Crystal record: SnPt2ReS8 (Cm)

This crystal was derived from SnPt2MoS8 (Cm; itself made from SnS2 by substitution) by replacing Mo by Re.

Method
rVV10: plane-wave DFT, gave the structure
r2SCAN+rVV10: meta-GGA DFT, at the rVV10 geometry

Computing times, on virtual CPUs of a shared Intel Xeon (Granite Rapids) server
Method | k-points | One run
rVV10 | 9×6×9 | 2 min on 16 CPUs
r2SCAN+rVV10 | 9×6×9 | 5.1 min on 16 CPUs
HSE06 | 5×3×5 | 5 min on 12 CPUs
One run is the wall time to compute the 12-atom cell from scratch, at fixed geometry with those k-points, plus any analysis of its bands, orbitals and charges, which differs between methods.

A machine-learned potential finds that this structure, once disturbed, distorts and gains at least 23 meV per atom. The density of states is a broadened average over interpolated bands, and can be 20% or more from the value at the Fermi level itself. The formation energy's elemental references include the S8 molecule. Bulk SnPt2ReS8 was computed with parallel spins. At its relaxed geometry under rVV10, the lower of two antiparallel starts ends within 15 meV per magnetic atom, so the true order is left open. The geometry comes from the rVV10 functional, which tends to make lattice constants too large, by up to about 3%.

Structure
data_SnPt2ReS8
_symmetry_space_group_name_H-M 'Cm'
_symmetry_Int_Tables_number 8
_cell_length_a 22.743
_cell_length_b 3.596
_cell_length_c 6.308
_cell_angle_alpha 90
_cell_angle_beta 105.95
_cell_angle_gamma 90
loop_
_atom_site_label
_atom_site_fract_x
_atom_site_fract_y
_atom_site_fract_z
S1 0.1269 0 0.8103
S2 0.8792 0 0.224
S3 0.9928 0 0.99
S4 0.7538 0 0.7728
S5 0.6225 0 0.2649
S6 0.3791 0 0.7131
S7 0.4966 0 0.4985
S8 0.2499 0 0.2287
Re1 0.9369 0 0.6034
Sn1 0.188 0 0.5187
Pt1 0.6883 0 0.0191
Pt2 0.436 0 0.1065

Properties
Formation energy (eV/atom): rVV10 gives −0.402
Spin moment per atom (μB): rVV10 gives 0.05, r2SCAN+rVV10 gives 0.22
Volume per atom (Å³): rVV10 gives 20.67
Density of states within 0.4 eV of E_F (states/eV per atom): rVV10 gives 0.34, r2SCAN+rVV10 gives 0.19

It has no band gap in rVV10, and the states at the Fermi level are mainly Re d and S p.